Relaxed structures: LaCu2InO4

Films of LaCu2InO4 with (010) faces were cut to different thicknesses. Each has the bulk's composition, and bare surfaces. Indices refer to the conventional cell of the ordered crystal (C2/m). The in-plane lattice was held at the bulk's, and all atoms relaxed.

LaCu2InO4 (C2/m), relaxed in r2SCAN:
{"group": "C2/m", "cell": {"a": 11.588, "b": 3.594, "c": 6.208, "beta": 100.19}, "sites": [["Cu", "4i", 0.2498, 0.5, 0.7108], ["In", "2c", 0, 0, 0.5], ["La", "2b", 0, 0.5, 0], ["O", "4i", 0.0913, 0, 0.2254], ["O", "4i", 0.0918, 0.5, 0.671]]}

The (010) surface of LaCu2InO4 (C2/m), 3.6 Å film, relaxed in PBE:
16
Lattice="6.256 -0.0002 0 -2.098 11.4999 0 0 0 14.8216" pbc="T T F"
O 4.361 1.192 6.373
Cu 3.927 2.945 6.443
Cu 0.231 8.555 6.443
O -0.203 10.307 6.373
O 3.718 4.75 6.458
O 0.44 6.749 6.458
La 0 0 6.94
In 2.079 5.75 7.227
In 3.128 0 7.595
La -1.049 5.75 7.881
O 1.489 0.999 8.363
Cu 1.28 2.805 8.379
O 0.846 4.557 8.449
O 3.312 6.942 8.449
Cu 2.878 8.695 8.379
O 2.669 10.5 8.363

The (010) surface of LaCu2InO4 (C2/m), 3.6 Å film, relaxed in r2SCAN:
16
Lattice="6.2081 0.0079 0 -2.0671 11.4015 0 0 0 14.8216" pbc="T T F"
O 4.291 1.191 6.41
O -0.15 10.219 6.41
Cu 3.9 2.933 6.478
O 3.707 4.722 6.464
O 0.434 6.688 6.464
Cu 0.241 8.476 6.478
La 0 0 6.91
In 2.071 5.705 7.183
In 3.104 0.004 7.639
La -1.034 5.701 7.911
Cu 1.275 2.776 8.343
Cu 2.866 8.634 8.343
O 1.467 0.987 8.358
O 0.884 4.518 8.412
O 3.257 6.891 8.412
O 2.674 10.422 8.358

The (010) surface of LaCu2InO4 (C2/m), 5.5 Å film, relaxed in PBE:
24
Lattice="6.256 -0.0002 0 -2.098 11.4999 0 0 0 16.6432" pbc="T T F"
La 0 0 6.516
O 3.826 4.714 6.518
O 0.332 6.786 6.518
Cu 3.917 2.889 6.689
In 2.079 5.75 6.707
Cu 0.241 8.611 6.689
O 4.252 1.101 6.754
O -0.094 10.398 6.754
In 3.128 0 8.322
O 1.041 1.037 8.322
Cu 1.146 2.836 8.322
O 1.099 4.636 8.322
La -1.049 5.75 8.322
O 3.059 6.864 8.322
Cu 3.012 8.663 8.322
O 3.117 10.462 8.322
O 4.252 1.101 9.889
In 2.079 5.75 9.937
O -0.094 10.398 9.889
Cu 3.917 2.889 9.954
Cu 0.241 8.611 9.954
La 0 0 10.127
O 3.826 4.714 10.125
O 0.332 6.786 10.125

The (010) surface of LaCu2InO4 (C2/m), 5.5 Å film, relaxed in r2SCAN:
24
Lattice="6.2081 0.0079 0 -2.0671 11.4015 0 0 0 16.6432" pbc="T T F"
La 0 0 6.521
O 3.791 4.682 6.535
O 0.35 6.728 6.535
Cu 3.886 2.874 6.732
In 2.071 5.705 6.727
Cu 0.255 8.535 6.732
O 4.205 1.103 6.787
O -0.064 10.306 6.787
In 3.104 0.004 8.322
O 1.051 1.03 8.322
Cu 1.171 2.811 8.322
O 1.123 4.596 8.322
La -1.034 5.701 8.322
O 3.018 6.813 8.322
Cu 2.97 8.598 8.322
O 3.09 10.379 8.322
O 4.205 1.103 9.856
Cu 3.886 2.874 9.911
In 2.071 5.705 9.916
Cu 0.255 8.535 9.911
O -0.064 10.306 9.856
La 0 0 10.122
O 3.791 4.682 10.108
O 0.35 6.728 10.108

The (010) surface of LaCu2InO4 (C2/m), 7.3 Å film, relaxed in PBE:
32
Lattice="6.256 -0.0002 0 -2.098 11.4999 0 0 0 18.4647" pbc="T T F"
O 3.795 4.753 6.504
O 0.363 6.747 6.504
La 0 0 6.551
O 4.252 1.153 6.685
Cu 3.908 2.933 6.662
Cu 0.25 8.567 6.662
O -0.094 10.346 6.685
In 2.079 5.75 6.966
In 3.128 0 8.126
La -1.049 5.75 8.179
O 1.104 1.047 8.269
O 3.054 10.453 8.269
Cu 1.171 2.855 8.467
Cu 2.987 8.644 8.467
O 1.124 4.675 8.574
O 3.034 6.825 8.574
O 4.083 1.075 9.89
O 0.075 10.425 9.89
Cu 4.036 2.894 9.997
Cu 0.122 8.605 9.997
O 4.103 4.703 10.196
O 0.055 6.797 10.196
La 0 0 10.286
In 2.079 5.75 10.339
In 3.128 0 11.499
Cu 1.299 2.817 11.803
O 0.955 4.596 11.779
O 3.203 6.903 11.779
Cu 2.859 8.683 11.803
La -1.049 5.75 11.914
O 1.412 0.997 11.961
O 2.746 10.503 11.961

The (010) surface of LaCu2InO4 (C2/m), 7.3 Å film, relaxed in r2SCAN:
32
Lattice="6.2081 0.0079 0 -2.0671 11.4015 0 0 0 18.4647" pbc="T T F"
O 3.76 4.718 6.529
O 0.381 6.692 6.529
La 0 0 6.56
O 4.208 1.155 6.737
Cu 3.879 2.918 6.717
Cu 0.262 8.492 6.717
O -0.067 10.255 6.737
In 2.071 5.705 6.992
In 3.104 0.004 8.151
La -1.034 5.701 8.193
O 1.112 1.04 8.276
O 3.029 10.37 8.276
Cu 1.186 2.83 8.482
Cu 2.955 8.579 8.482
O 1.144 4.634 8.582
O 2.997 6.776 8.582
O 4.03 1.075 9.882
O 0.111 10.334 9.882
Cu 3.988 2.878 9.983
Cu 0.153 8.531 9.983
O 4.062 4.669 10.188
O 0.079 6.74 10.188
La 0 0 10.272
In 2.071 5.705 10.314
In 3.104 0.004 11.473
Cu 1.295 2.791 11.748
O 0.966 4.554 11.727
O 3.175 6.855 11.727
Cu 2.846 8.618 11.748
O 1.414 0.991 11.935
La -1.034 5.701 11.905
O 2.727 10.418 11.935

The (010) surface of LaCu2InO4 (C2/m), 9.1 Å film, relaxed in PBE:
40
Lattice="6.256 -0.0002 0 -2.098 11.4999 0 0 0 20.2863" pbc="T T F"
La 0 0 6.515
O 3.801 4.73 6.472
O 0.357 6.769 6.472
Cu 3.914 2.916 6.717
Cu 0.244 8.583 6.717
In 2.079 5.75 6.836
O 4.278 1.145 6.856
O -0.12 10.354 6.856
O 1.107 1.047 8.244
La -1.049 5.75 8.204
O 3.051 10.453 8.244
In 3.128 0 8.333
Cu 1.187 2.851 8.382
Cu 2.971 8.648 8.382
O 1.131 4.661 8.462
O 3.027 6.838 8.462
La 0 0 10.143
O 4.018 1.045 10.143
Cu 3.995 2.885 10.143
O 4.059 4.722 10.143
In 2.079 5.75 10.143
O 0.099 6.778 10.143
Cu 0.163 8.615 10.143
O 0.14 10.455 10.143
O 1.131 4.661 11.824
O 3.027 6.838 11.824
Cu 1.187 2.851 11.905
Cu 2.971 8.648 11.905
In 3.128 0 11.953
O 1.107 1.047 12.042
O 3.051 10.453 12.042
La -1.049 5.75 12.082
O 4.278 1.145 13.431
O -0.12 10.354 13.431
In 2.079 5.75 13.45
Cu 3.914 2.916 13.569
Cu 0.244 8.583 13.569
La 0 0 13.771
O 3.801 4.73 13.814
O 0.357 6.769 13.814

The (010) surface of LaCu2InO4 (C2/m), 9.1 Å film, relaxed in r2SCAN:
40
Lattice="6.2081 0.0079 0 -2.0671 11.4015 0 0 0 20.2863" pbc="T T F"
La 0 0 6.54
O 3.764 4.695 6.506
O 0.377 6.715 6.506
Cu 3.887 2.902 6.782
Cu 0.254 8.507 6.782
O 4.239 1.149 6.924
In 2.07 5.705 6.879
O -0.098 10.261 6.924
La -1.034 5.701 8.221
O 1.119 1.043 8.262
O 3.022 10.366 8.262
In 3.104 0.004 8.365
Cu 1.204 2.829 8.407
Cu 2.937 8.58 8.407
O 1.149 4.623 8.486
O 2.992 6.787 8.486
La 0 0 10.143
O 3.969 1.043 10.143
Cu 3.952 2.866 10.143
O 4.018 4.685 10.143
In 2.07 5.705 10.143
O 0.123 6.725 10.143
Cu 0.189 8.543 10.143
O 0.172 10.366 10.143
O 1.149 4.623 11.8
O 2.992 6.787 11.8
In 3.104 0.004 11.921
Cu 1.204 2.829 11.879
Cu 2.937 8.58 11.879
O 1.119 1.043 12.025
O 3.022 10.366 12.025
La -1.034 5.701 12.066
O 4.239 1.149 13.363
In 2.07 5.705 13.407
O -0.098 10.261 13.363
Cu 3.887 2.902 13.504
Cu 0.254 8.507 13.504
La 0 0 13.747
O 3.764 4.695 13.78
O 0.377 6.715 13.78
